Computed properties of FeNi3B4 (Amm2)

The starting structure is that of NiB (Cmcm), with 1/4 of the Ni replaced by Fe in one ordered arrangement.

Method
The geometry is from PBEsol (420 eV cutoff) under symmetry constraints. Single-point runs followed with r2SCAN. Values from the machine-learned potential SevenNet-l3i5 follow a separate relaxation.

Computing times, on virtual CPUs of a shared Intel Xeon (Granite Rapids) server
Method | k-points | One run
PBEsol | 6×14×14 | 54 s on 12 CPUs
r2SCAN | 6×14×14 | 3.3 min on 4 CPUs
SevenNet-l3i5 | n/a | under 1 s on 1 CPU
One run is the wall time to compute the 8-atom cell from scratch, at fixed geometry with those k-points, plus any analysis of its bands, orbitals and charges, which differs between methods.

The density of states is a broadened average over interpolated bands, and can be 20% or more from the value at the Fermi level itself. The spins were started parallel, and another order may lie lower.

Structure
{"space_group": "Amm2 (No. 38)", "abc_angstrom": [5.989, 2.86, 7.273], "angles": [90, 90, 90], "sites": [["B", "4c", 0.2526, 0, 0.57], ["B", "2b", 0.5, 0, 0.4281], ["B", "2a", 0, 0, 0.4329], ["Fe", "2b", 0.5, 0, 0.1411], ["Ni", "4c", 0.2475, 0, 0.8552], ["Ni", "2a", 0, 0, 0.1475]]}

Properties
Formation energy (eV/atom): PBEsol gives −0.346, SevenNet-l3i5 gives −0.291
Spin moment per atom (μB): PBEsol gives 0.11, r2SCAN gives 0.18
Volume per atom (Å³): PBEsol gives 7.79, SevenNet-l3i5 gives 8.14
Bulk modulus (GPa): SevenNet-l3i5 gives 258
Density of states at E_F (states/eV per atom): PBEsol gives 0.41, r2SCAN gives 0.33

It has no band gap in PBEsol, and the states at the Fermi level are mainly Ni d and Fe d.

Stability
At 0 K, SevenNet-l3i5 finds no imaginary vibration in a supercell of 64 atoms.